Crystal record: W7Cr6 (R-3m)

The starting structure is a calculated one from the Open Quantum Materials Database.

How was it computed?
r2SCAN: meta-GGA DFT (our DFT code), gave the structure
HSE06: hybrid DFT (our DFT code), at the r2SCAN geometry
PBEsol: plane-wave DFT (our DFT code), relaxed for itself

Computing times, on virtual CPUs of a shared Intel Xeon server
Method | k-points | One run
r2SCAN (our DFT code) | 7×7×7 | 2 min on 1 CPU
r2SCAN (VASP) | 7×7×7 | not given
PBEsol (our DFT code) | 7×7×7 | 62 s on 1 CPU
r2SCAN (our DFT code, second run) | 7×7×7 | 89 s on 1 CPU
HSE06 (our DFT code) | 7×7×7 | 60 s on 16 CPUs
HISS (our DFT code) | 7×7×7 | 53 s on 16 CPUs
One run is the wall time to compute the 13-atom cell from scratch, at fixed geometry with those k-points, plus any analysis of its bands, orbitals and charges, which differs between methods.

The properties listed below are for a state with no moment on Cr. HSE06 tends to make a metal's bands too wide and its moments too large, so a GGA is often nearer to measurement. The density of states is a broadened average over interpolated bands, and can be 20% or more from the value at the Fermi level itself.

Where are the atoms?
The crystal is trigonal (R-3m). Its primitive cell in extended XYZ format, in Å:
13
Lattice="-4.8312 0 0 2.4156 -4.184 0 2.4156 1.3947 8.9588" pbc="T T T"
Cr 1.185 -3.473 2.088
Cr -1.185 0.684 6.871
Cr 0 -1.421 2.088
Cr 0 -1.368 6.871
Cr -1.185 -3.473 2.088
Cr 1.185 0.684 6.871
W 0 0 0
W 0 0 4.507
W 0 -2.789 4.452
W -2.416 -1.395 0.443
W 2.416 -1.395 8.516
W -2.416 -1.395 3.198
W 2.416 -1.395 5.761

What is known of its stability?
At 0 K, PBEsol finds no imaginary vibration at the zone centre. In r2SCAN it is unstable against its elements.

What does the calculation predict?
Property | Method and value
Formation energy (eV/atom) | r2SCAN gives 0.253, PBEsol gives 0.100
Volume per atom (Å³) | r2SCAN gives 13.93, PBEsol gives 13.74
Bulk modulus (GPa) | PBEsol gives 303
Density of states within 0.4 eV of E_F (states/eV per atom) | r2SCAN gives 0.95, HSE06 gives 0.73, PBEsol gives 1.02
Shear modulus (GPa) | PBEsol gives 100

It has no band gap in r2SCAN, and the states at the Fermi level are mainly Cr d and W d. It has none in HSE06 or HISS either.